Triclinic TiNi2Al9 from first principles

This crystal was derived from NiAl3 (C2/m; itself made from Al by substitution) by replacing 33.3% of the Ni by Ti in an ordered pattern.

The DFT code relaxed the cell in PBEsol, with the DFT code's soft PAW datasets, plane waves to 420 eV, Gaussian smearing of 0.1 eV. A copy was also relaxed with the hybrid HSE06 and the machine-learned potential PET-OMat-S.

Computing times, on virtual CPUs of a shared AMD EPYC server
Method | k-points | One run
PBEsol | 7×6×5 | 78 s on 1 CPU
r2SCAN | 7×6×5 | 66 s on 1 CPU
HSE06 | 7×6×5 | 2.3 min on 4 CPUs
PET-OMat-S | n/a | under 1 s on 1 CPU
One run is the wall time to compute the 12-atom cell from scratch, at fixed geometry with those k-points, plus any analysis of its bands, orbitals and charges, which differs between methods.

The properties listed below are for a state with no moment on Ni. HSE06 tends to make a metal's bands too wide and its moments too large, so a GGA is often nearer to measurement. The density of states is a broadened average over interpolated bands, and can be 20% or more from the value at the Fermi level itself.

Property | Method and value
Formation energy (eV/atom) | PBEsol gives −0.230, HSE06 gives −0.237, PET-OMat-S gives −0.245
Volume per atom (Å³) | PBEsol gives 14.55, HSE06 gives 14.68, PET-OMat-S gives 14.81
Bulk modulus (GPa) | PBEsol gives 109, PET-OMat-S gives 103
Density of states within 0.4 eV of E_F (states/eV per atom) | PBEsol gives 0.47, HSE06 gives 0.35
Shear modulus (GPa) | PBEsol gives 43, PET-OMat-S gives 46

It has no band gap in PBEsol. It has none in HSE06 either.

At 0 K, PBEsol finds no imaginary vibration at the zone centre.

The crystal is triclinic (P-1). Its primitive cell in POSCAR format:
TiNi2Al9
1.0
-0.9864 -2.8628 4.5805
3.5062 1.3651 4.5628
-4.5253 4.2632 -0.0493
Al Ti Ni
9 1 2
Direct
0.7457 0.9736 0.5065
0.0804 0.6685 0.1852
0.43 0.3165 0.8259
0.9209 0.3597 0.8269
0.2366 0.0169 0.5074
0.5862 0.6648 0.1481
0.518 0.5048 0.5096
0.8333 0.1667 0.1667
0.1486 0.8286 0.8237
0.3333 0.1667 0.1667
0.6561 0.8384 0.8234
0.0106 0.4949 0.51